HfSi2GeO8 (P-1)

HfSi2GeO8 was modelled from Sn3GeO8 (C2/m; itself made from SnO2 by substitution) by replacing Sn by Hf, then replacing 66.7% of the Hf by Si in an ordered pattern.

Structure relaxed by PBE in the program GPAW. Also run on that structure: the hybrid PBE0 (VASP). Relaxed separately: the machine-learned potential MACE-MPA-0+D3(BJ).

Computing times, on virtual CPUs of a shared server
Method | k-points | One run
PBE (GPAW) | 5×5×5 | 4.3 min on 6 CPUs
TPSS (VASP) | 5×5×5 | not given
PBE0 (VASP) | 3×3×3 | not given
MACE-MPA-0+D3(BJ) | n/a | under 1 s on 1 CPU
One run is the wall time to compute the 12-atom cell from scratch, at fixed geometry with those k-points, plus any analysis of its bands, orbitals and charges, which differs between methods.

The crystal is triclinic (P-1). Its primitive cell in extended XYZ format, in Å:
12
Lattice="4.3906 -2.9371 -0.0655 4.393 2.9407 -0.0577 -0.0803 0.0058 4.4813" pbc="T T T"
O 1.29 -0.178 1.37
O 3.579 -1.406 0.922
O 5.125 1.415 3.436
O 3.005 -0.173 3.136
O 5.699 0.183 1.222
O 3.509 1.389 0.632
O 5.194 -1.379 3.726
O 7.413 0.187 2.988
Ge 0 0 0
Si 2.155 -1.466 2.208
Si 4.392 0.002 -0.062
Hf 2.156 1.473 2.212

Property | Method and value
Band gap (eV) | PBE gives 2.48, PBE0 gives 5.08
Formation energy (eV/atom) | PBE gives −2.422, MACE-MPA-0+D3(BJ) gives −2.784
Volume per atom (Å³) | PBE gives 9.64, MACE-MPA-0+D3(BJ) gives 9.29
Bulk modulus (GPa) | MACE-MPA-0+D3(BJ) gives 253
Harmonic-mean electron mass (m_e) | PBE gives 0.408
Harmonic-mean hole mass (m_e) | PBE gives 1.65

In PBE the gap is direct; the valence edge is mainly O p.

At 0 K, MACE-MPA-0+D3(BJ) finds no imaginary vibration at the zone centre. Its PBE energy of mixing from Hf3GeO8 and Si3GeO8 in the C2/m structure is +76 meV/atom.